Relaxed structures: Cs4WTeO6

Shear strain was applied to Cs4WTeO6 between [1-100] and [11-20]. The strain is the decrease of the right angle between them, in hundredths of a radian. Indices refer to the conventional cell of the ordered crystal (P3). Only the atoms relaxed in the strained cells.

Cs4WTeO6 (P3), +2.25% shear strain between [1-100] and [11-20], relaxed in LDA (VASP):
12
Lattice="5.7914 3.3868 0 -5.7167 3.2574 0 0 0 7.8396" pbc="T T T"
Cs -1.876 3.292 0.105
Te 0.071 6.627 1.284
O -0.627 1.503 2.175
O -4.078 3.026 2.15
O -0.926 5.307 2.158
Cs 1.933 3.331 2.264
Cs -1.897 3.316 3.972
Cs -0.018 0.019 4.926
O 3.304 2.2 6.012
O 0.287 2.782 5.97
O 2.314 5.101 5.996
W 1.963 3.361 6.105

Cs4WTeO6 (P3), +4.5% shear strain between [1-100] and [11-20], relaxed in LDA (VASP):
12
Lattice="5.8288 3.4516 0 -5.6793 3.1926 0 0 0 7.8396" pbc="T T T"
Cs -1.832 3.261 0.105
Te 0.141 6.611 1.284
O -4.038 2.934 2.133
O -0.609 1.487 2.191
O -0.853 5.288 2.159
Cs 1.947 3.333 2.267
Cs -1.88 3.31 3.97
Cs -0.038 0.036 4.929
O 0.333 2.82 5.937
O 3.35 2.243 6.035
O 2.371 5.14 6.003
W 2.007 3.402 6.106

Cs4WTeO6 (P3), +6.75% shear strain between [1-100] and [11-20], relaxed in LDA (VASP):
12
Lattice="5.8662 3.5163 0 -5.6419 3.1279 0 0 0 7.8396" pbc="T T T"
Cs -1.792 3.231 0.103
Te 0.212 6.596 1.285
O -4 2.854 2.123
O -0.601 1.469 2.203
O -0.777 5.266 2.156
Cs 1.966 3.338 2.27
Cs -1.859 3.305 3.967
Cs -0.057 0.054 4.933
O 0.38 2.854 5.917
O 2.428 5.176 6.001
O 3.395 2.284 6.053
W 2.051 3.44 6.107
